Monoclinic Cd2Zn4STe2Se3 from first principles

Cd2Zn4STe2Se3 was derived from Cd2Zn4STe5 (Cm; itself made from ZnTe by substitution) by replacing 60% of the Te by Se in an ordered pattern.

We optimised the atoms and lattice with plane-wave HSE06 in VASP, keeping the symmetry. We then ran G0W0@r2SCAN (VASP) on the result.

Computing times, on virtual CPUs of a shared Intel Xeon server
Method | k-points | One run
HSE06 (VASP) | 3×2×3 | not given
r2SCAN (VASP) | 6×4×6 | not given
GLLB-SC (GPAW) | 6×4×6 | 3.6 min on 8 CPUs
MS0 (VASP) | 6×4×6 | not given
revPBE0 (VASP) | 3×2×3 | not given
G0W0@r2SCAN (VASP) | 2×2×2 | not given
One run is the wall time to compute the 12-atom cell from scratch, at fixed geometry with those k-points, plus any analysis of its bands, orbitals and charges, which differs between methods. Semilocal runs correct the energies, forces and stresses of HSE06 (VASP) for a coarse k-mesh, and a single run's time leaves them out.

The G0W0@r2SCAN gap is rough, as its basis and k-mesh aren't fully converged. Spin-orbit coupling is left out of the properties listed below, though the crystal holds Te. The formation energy's elemental references include the S8 molecule. The HSE06 k-mesh is coarse, which can put its gap about 0.1 eV off.

Method | Band gap (eV) | Formation energy (eV/atom) | Volume per atom (Å³)
HSE06 | 1.80 | −0.736 | 26.33
G0W0@r2SCAN | 1.96 | n/a | n/a

In HSE06 the gap is direct; the valence edge is mainly Te p and Se p. Local-orbital PBEsol in the program GPAW disagrees on the band gap, giving 0.73 eV. PBEsol in the program VASP disagrees on the band gap, giving 0.79 eV.

At 0 K, the machine-learned potential PET-OMat-S finds no imaginary vibration in a supercell of 24 atoms. Its HSE06 energy of mixing from Cd2Zn4STe5 and Cd2Zn4SSe5 in the Cm structure is +5 meV/atom.

The crystal is monoclinic (Cm). Its primitive cell in fractional coordinates:
a, b, c = 4.212, 7.283, 11.124 Å; α, β, γ = 109.06°, 100.91°, 90°
S 0.3678 0.3748 0.7355
Zn 0.254 0.2688 0.508
Zn 0.5898 0.2443 0.1796
Zn 0.7491 0.7318 0.4983
Zn 0.0836 0.7623 0.1672
Cd 0.9069 0.2474 0.8137
Cd 0.4176 0.7467 0.8352
Se 0.711 0.3719 0.422
Se 0.8686 0.8637 0.7371
Se 0.5467 0.8811 0.0934
Te 0.0441 0.3762 0.0883
Te 0.2108 0.8811 0.4216